Relaxed structures: Ge3Si3N8

In Ge3Si3N8, every Si atom was replaced by Sn or Hf. Each began in the structure of Ge3Si3N8, and the atoms and the lattice relaxed within its symmetry.

Ge3Sn3N8 (Pm), relaxed in r2SCAN (VASP):
{"group": "Pm", "cell": {"a": 8.281, "b": 3.261, "c": 8.353, "beta": 117.64}, "sites": [["Ge", "1a", 0.3997, 0, 0.2386], ["Ge", "1b", 0.1769, 0.5, 0.4251], ["Ge", "1b", 0.2341, 0.5, 0.845], ["N", "1a", 0.0414, 0, 0.3698], ["N", "1a", 0.3074, 0, 0.9822], ["N", "1a", 0.6289, 0, 0.6393], ["N", "1a", 0.6495, 0, 0.316], ["N", "1b", 0.3149, 0.5, 0.6733], ["N", "1b", 0.3183, 0.5, 0.3002], ["N", "1b", 0.7438, 0.5, 0.0137], ["N", "1b", 0.9855, 0.5, 0.7091], ["Sn", "1a", 0.7761, 0, 0.1607], ["Sn", "1a", 0.8412, 0, 0.5819], ["Sn", "1b", 0.5825, 0.5, 0.745]]}

Ge3Hf3N8 (Pm), relaxed in r2SCAN (VASP):
{"group": "Pm", "cell": {"a": 8.161, "b": 3.282, "c": 8.263, "beta": 115.13}, "sites": [["Ge", "1a", 0.3986, 0, 0.2373], ["Ge", "1b", 0.1808, 0.5, 0.4401], ["Ge", "1b", 0.2251, 0.5, 0.8488], ["Hf", "1a", 0.7855, 0, 0.1584], ["Hf", "1a", 0.8474, 0, 0.5677], ["Hf", "1b", 0.5891, 0.5, 0.7413], ["N", "1a", 0.0396, 0, 0.3795], ["N", "1a", 0.2865, 0, 0.9836], ["N", "1a", 0.6434, 0, 0.3027], ["N", "1a", 0.6451, 0, 0.6421], ["N", "1b", 0.3215, 0.5, 0.6823], ["N", "1b", 0.325, 0.5, 0.3123], ["N", "1b", 0.7289, 0.5, 0.009], ["N", "1b", 0.9835, 0.5, 0.6949]]}

Ge3Hf3N8 (Pm), relaxed in PBEsol (VASP):
{"group": "Pm", "cell": {"a": 8.115, "b": 3.274, "c": 8.217, "beta": 114.67}, "sites": [["Ge", "1a", 0.3994, 0, 0.2403], ["Ge", "1b", 0.1808, 0.5, 0.4443], ["Ge", "1b", 0.2236, 0.5, 0.8524], ["Hf", "1a", 0.7886, 0, 0.156], ["Hf", "1a", 0.8489, 0, 0.5642], ["Hf", "1b", 0.5896, 0.5, 0.7381], ["N", "1a", 0.0384, 0, 0.3826], ["N", "1a", 0.2822, 0, 0.9867], ["N", "1a", 0.6405, 0, 0.6332], ["N", "1a", 0.6435, 0, 0.2988], ["N", "1b", 0.3226, 0.5, 0.6861], ["N", "1b", 0.3265, 0.5, 0.3163], ["N", "1b", 0.7333, 0.5, 0.0056], ["N", "1b", 0.982, 0.5, 0.6953]]}
